Relaxed structures: RuCu5

Films of RuCu5 with (100) faces were cut to different thicknesses. Each has the bulk's composition, and bare surfaces. Indices refer to the conventional cell of the ordered crystal (C2/m). On the cubic axes of the simpler crystal in which Cu and Ru aren't told apart, (100) is of the type {110}. The in-plane lattice was held at the bulk's, and all atoms relaxed.

The (100) surface of RuCu5 (C2/m), 3.8 Å film, relaxed in r2SCAN:
6
Lattice="2.5028 0 0 0 7.3827 0 0 0 15.5842" pbc="T T F"
Cu 0 0.065 6.569
Cu 0 3.638 6.569
Cu 1.251 1.852 7.792
Ru 1.251 5.543 7.792
Cu 0 0.065 9.015
Cu 0 3.638 9.015

The (100) surface of RuCu5 (C2/m), 3.8 Å film, relaxed in PBEsol:
6
Lattice="2.4957 0 0 0 7.3452 0 0 0 15.5842" pbc="T T F"
Cu 0 0.063 6.572
Cu 0 3.622 6.573
Cu 1.248 1.842 7.792
Ru 1.248 5.515 7.792
Cu 0 0.063 9.012
Cu 0 3.622 9.012

The (100) surface of RuCu5 (C2/m), 7.7 Å film, relaxed in r2SCAN:
12
Lattice="2.5028 0 0 0 7.3827 0 0 0 19.4319" pbc="T T F"
Cu 0 0.121 6.6
Cu 0 3.591 6.636
Ru 1.251 5.56 7.686
Cu 1.251 1.851 7.827
Cu 0 0.02 9.096
Cu 0 3.696 9.124
Cu 1.251 1.844 10.336
Cu 1.251 5.55 10.308
Cu 0 0.013 11.605
Ru 0 3.687 11.746
Cu 1.251 1.743 12.832
Cu 1.251 5.655 12.795

The (100) surface of RuCu5 (C2/m), 7.7 Å film, relaxed in PBEsol:
12
Lattice="2.4957 0 0 0 7.3452 0 0 0 19.4319" pbc="T T F"
Cu 0 0.117 6.607
Cu 0 3.576 6.64
Ru 1.248 5.53 7.696
Cu 1.248 1.842 7.834
Cu 0 0.018 9.099
Cu 0 3.68 9.124
Cu 1.248 1.837 10.333
Cu 1.248 5.52 10.307
Cu 0 0.012 11.598
Ru 0 3.669 11.736
Cu 1.248 1.738 12.825
Cu 1.248 5.623 12.792

The (100) surface of RuCu5 (C2/m), 11.5 Å film, relaxed in r2SCAN:
18
Lattice="2.5028 0 0 0 7.3827 0 0 0 23.2796" pbc="T T F"
Cu 0 0.135 6.592
Cu 0 3.592 6.616
Ru 1.251 5.571 7.668
Cu 1.251 1.85 7.827
Cu 0 0.022 9.106
Cu 0 3.695 9.081
Cu 1.251 5.575 10.318
Cu 1.251 1.82 10.365
Cu 0 0.012 11.64
Ru 0 3.704 11.64
Cu 1.251 5.587 12.914
Cu 1.251 1.833 12.962
Cu 0 0.002 14.174
Cu 0 3.712 14.199
Cu 1.251 5.557 15.452
Ru 1.251 1.836 15.612
Cu 0 3.816 16.664
Cu 0 7.272 16.688

The (100) surface of RuCu5 (C2/m), 11.5 Å film, relaxed in PBEsol:
18
Lattice="2.4957 0 0 0 7.3452 0 0 0 23.2796" pbc="T T F"
Cu 0 0.129 6.608
Cu 0 3.576 6.629
Ru 1.248 5.54 7.688
Cu 1.248 1.84 7.842
Cu 0 0.02 9.115
Cu 0 3.677 9.09
Cu 1.248 5.544 10.325
Cu 1.248 1.813 10.369
Cu 0 0.012 11.64
Ru 0 3.685 11.64
Cu 1.248 5.557 12.91
Cu 1.248 1.826 12.954
Cu 0 0.004 14.165
Cu 0 3.692 14.19
Cu 1.248 5.529 15.438
Ru 1.248 1.829 15.592
Cu 0 3.793 16.65
Cu 0 7.241 16.671

The (100) surface of RuCu5 (C2/m), 15.4 Å film, relaxed in r2SCAN:
24
Lattice="2.5028 0 0 0 7.3827 0 0 0 27.1273" pbc="T T F"
Cu 0 0.132 6.59
Cu 0 3.594 6.612
Ru 1.251 5.571 7.669
Cu 1.251 1.85 7.821
Cu 0 0.026 9.1
Cu 0 3.689 9.073
Cu 1.251 5.578 10.311
Cu 1.251 1.82 10.358
Ru 0 3.716 11.63
Cu 0 7.381 11.638
Cu 1.251 1.822 12.916
Cu 1.251 5.59 12.928
Cu 0 3.745 14.212
Cu 0 7.361 14.199
Ru 1.251 1.852 15.497
Cu 1.251 5.569 15.489
Cu 0 3.747 16.769
Cu 0 7.373 16.816
Cu 1.251 5.541 18.027
Cu 1.251 1.879 18.055
Cu 0 3.717 19.306
Ru 0 7.379 19.458
Cu 1.251 1.973 20.516
Cu 1.251 5.436 20.537

The (100) surface of RuCu5 (C2/m), 15.4 Å film, relaxed in PBEsol:
24
Lattice="2.4957 0 0 0 7.3452 0 0 0 27.1273" pbc="T T F"
Cu 0 0.126 6.616
Cu 0 3.579 6.635
Ru 1.248 5.54 7.698
Cu 1.248 1.841 7.844
Cu 0 0.024 9.118
Cu 0 3.672 9.091
Cu 1.248 5.546 10.328
Cu 1.248 1.814 10.37
Ru 0 3.696 11.64
Cu 0 7.344 11.645
Cu 1.248 1.816 12.917
Cu 1.248 5.559 12.931
Cu 0 3.724 14.21
Cu 0 7.326 14.197
Ru 1.248 1.843 15.488
Cu 1.248 5.541 15.482
Cu 0 3.725 16.758
Cu 0 7.339 16.8
Cu 1.248 1.867 18.036
Cu 1.248 5.515 18.01
Cu 0 3.699 19.284
Ru 0 7.344 19.43
Cu 1.248 1.96 20.492
Cu 1.248 5.414 20.512
